Relaxed structures: TaNb2CN2

In TaNb2CN2, every Ta atom was replaced by V, Mo or W. Each began in the structure of TaNb2CN2, and the atoms and the lattice relaxed within its symmetry.

MoNb2CN2 (P-6m2), relaxed in PBEsol (VASP):
{"group": "P-6m2", "cell": {"a": 2.932, "c": 8.519}, "sites": [["C", "1a", 0, 0, 0], ["Mo", "1d", "1/3", "2/3", 0.5], ["N", "2g", 0, 0, 0.3425], ["Nb", "2h", "1/3", "2/3", 0.1669]]}

VNb2CN2 (P-6m2), held on the lattice of TaNb2CN2, relaxed in PBEsol (VASP):
{"group": "P-6m2", "cell": {"a": 2.962, "c": 8.56}, "sites": [["C", "1a", 0, 0, 0], ["N", "2g", 0, 0, 0.3474], ["Nb", "2h", "1/3", "2/3", 0.1707], ["V", "1d", "1/3", "2/3", 0.5]]}
